Relaxed structures: VIn2AlO6

In VIn2AlO6, one V atom in 4 was replaced by Mn or Co. All runs used one cell of 40 atoms, in which the atoms and the lattice relaxed.

VIn2AlO6 (R3), spin-polarized, relaxed in r2SCAN+rVV10:
{"group": "R3", "cell": {"a": 5.206, "c": 13.612}, "sites": [["Al", "3a", 0, 0, 0.2841], ["In", "3a", 0, 0, 0.0011], ["In", "3a", 0, 0, 0.5018], ["O", "9b", 0.0034, 0.615, 0.5477], ["O", "9b", 0.0232, 0.3981, 0.0435], ["V", "3a", 0, 0, 0.7835]]}

Mn substituting for V in VIn2AlO6 (R3), 1 in 4, spin-polarized, relaxed in r2SCAN:
{"group": "R3", "cell": {"a": 10.442, "c": 13.722}, "sites": [["Al", "3a", 0, 0, 0.7166], ["Al", "9b", 0.1674, 0.8315, 0.0496], ["In", "3a", 0, 0, 0.0057], ["In", "3a", 0, 0, 0.5003], ["In", "9b", 0.1671, 0.8319, 0.3334], ["In", "9b", 0.1682, 0.3364, 0.8319], ["Mn", "3a", 0, 0, 0.2223], ["O", "9b", 0.0025, 0.6944, 0.4533], ["O", "9b", 0.0043, 0.8101, 0.955], ["O", "9b", 0.0051, 0.1952, 0.4519], ["O", "9b", 0.0115, 0.3137, 0.9536], ["O", "9b", 0.0219, 0.8664, 0.6229], ["O", "9b", 0.0276, 0.1698, 0.1151], ["O", "9b", 0.1683, 0.0255, 0.785], ["O", "9b", 0.1804, 0.7011, 0.9578], ["V", "9b", 0.1676, 0.336, 0.5501]]}

Mn substituting for V in VIn2AlO6 (R3), 1 in 4, spin-polarized, relaxed in PBEsol:
{"group": "R3", "cell": {"a": 10.443, "c": 13.643}, "sites": [["Al", "3a", 0, 0, 0.7166], ["Al", "9b", 0.1669, 0.8317, 0.0495], ["In", "3a", 0, 0, 0.005], ["In", "3a", 0, 0, 0.4985], ["In", "9b", 0.1672, 0.8321, 0.332], ["In", "9b", 0.1683, 0.3366, 0.8308], ["Mn", "3a", 0, 0, 0.2227], ["O", "9b", 0.0032, 0.6956, 0.4543], ["O", "9b", 0.0035, 0.8085, 0.9552], ["O", "9b", 0.0053, 0.1964, 0.4527], ["O", "9b", 0.0102, 0.3116, 0.9537], ["O", "9b", 0.0244, 0.8673, 0.6228], ["O", "9b", 0.0281, 0.1694, 0.1159], ["O", "9b", 0.1693, 0.0275, 0.786], ["O", "9b", 0.1815, 0.7013, 0.958], ["V", "9b", 0.1676, 0.3358, 0.5493]]}

Mn substituting for V in VIn2AlO6 (R3), 1 in 4, spin-polarized, relaxed in r2SCAN+rVV10:
{"group": "R3", "cell": {"a": 10.422, "c": 13.643}, "sites": [["Al", "3a", 0, 0, 0.7165], ["Al", "9b", 0.1672, 0.8318, 0.0495], ["In", "3a", 0, 0, 0.0047], ["In", "3a", 0, 0, 0.4992], ["In", "9b", 0.167, 0.8322, 0.3324], ["In", "9b", 0.168, 0.3361, 0.8313], ["Mn", "3a", 0, 0, 0.2216], ["O", "9b", 0.0023, 0.6946, 0.4534], ["O", "9b", 0.0047, 0.1955, 0.4522], ["O", "9b", 0.005, 0.81, 0.9555], ["O", "9b", 0.0116, 0.3131, 0.9543], ["O", "9b", 0.0221, 0.8666, 0.623], ["O", "9b", 0.0277, 0.1693, 0.1159], ["O", "9b", 0.1684, 0.0261, 0.7852], ["O", "9b", 0.1814, 0.7011, 0.9577], ["V", "9b", 0.1676, 0.3356, 0.5499]]}

Co substituting for V in VIn2AlO6 (R3), 1 in 4, spin-polarized, relaxed in r2SCAN:
{"group": "R3", "cell": {"a": 10.431, "c": 13.678}, "sites": [["Al", "3a", 0, 0, 0.717], ["Al", "9b", 0.1677, 0.8306, 0.0497], ["Co", "3a", 0, 0, 0.2237], ["In", "3a", 0, 0, 0.0078], ["In", "3a", 0, 0, 0.5005], ["In", "9b", 0.1668, 0.8323, 0.3323], ["In", "9b", 0.1699, 0.8299, 0.8313], ["O", "9b", 0.0022, 0.8088, 0.9551], ["O", "9b", 0.0037, 0.6956, 0.4534], ["O", "9b", 0.0058, 0.1958, 0.4522], ["O", "9b", 0.0109, 0.3128, 0.9532], ["O", "9b", 0.0222, 0.8664, 0.6228], ["O", "9b", 0.0303, 0.1712, 0.1155], ["O", "9b", 0.1683, 0.024, 0.7852], ["O", "9b", 0.1809, 0.7015, 0.9576], ["V", "9b", 0.1681, 0.3374, 0.5499]]}

Co substituting for V in VIn2AlO6 (R3), 1 in 4, spin-polarized, relaxed in PBEsol:
{"group": "R3", "cell": {"a": 10.429, "c": 13.595}, "sites": [["Al", "3a", 0, 0, 0.717], ["Al", "9b", 0.1672, 0.8311, 0.0495], ["Co", "3a", 0, 0, 0.2227], ["In", "3a", 0, 0, 0.0065], ["In", "3a", 0, 0, 0.498], ["In", "9b", 0.1667, 0.8326, 0.3305], ["In", "9b", 0.1699, 0.8301, 0.8304], ["O", "9b", 0.0026, 0.8078, 0.9554], ["O", "9b", 0.004, 0.6964, 0.4542], ["O", "9b", 0.0057, 0.1969, 0.4531], ["O", "9b", 0.0097, 0.3107, 0.9539], ["O", "9b", 0.0246, 0.8672, 0.6227], ["O", "9b", 0.0305, 0.1701, 0.1168], ["O", "9b", 0.1694, 0.0265, 0.7862], ["O", "9b", 0.1829, 0.7015, 0.9578], ["V", "9b", 0.168, 0.3367, 0.5492]]}

Co substituting for V in VIn2AlO6 (R3), 1 in 4, spin-polarized, relaxed in r2SCAN+rVV10:
{"group": "R3", "cell": {"a": 10.413, "c": 13.599}, "sites": [["Al", "3a", 0, 0, 0.717], ["Al", "9b", 0.1675, 0.8307, 0.0496], ["Co", "3a", 0, 0, 0.2234], ["In", "3a", 0, 0, 0.0071], ["In", "3a", 0, 0, 0.4996], ["In", "9b", 0.1668, 0.8324, 0.3313], ["In", "9b", 0.1697, 0.8298, 0.8306], ["O", "9b", 0.0024, 0.8085, 0.9557], ["O", "9b", 0.0037, 0.6961, 0.4536], ["O", "9b", 0.0057, 0.1961, 0.4525], ["O", "9b", 0.011, 0.3124, 0.9536], ["O", "9b", 0.0224, 0.8666, 0.6229], ["O", "9b", 0.0306, 0.171, 0.1161], ["O", "9b", 0.1682, 0.0243, 0.7855], ["O", "9b", 0.1813, 0.7016, 0.9576], ["V", "9b", 0.168, 0.3372, 0.5498]]}
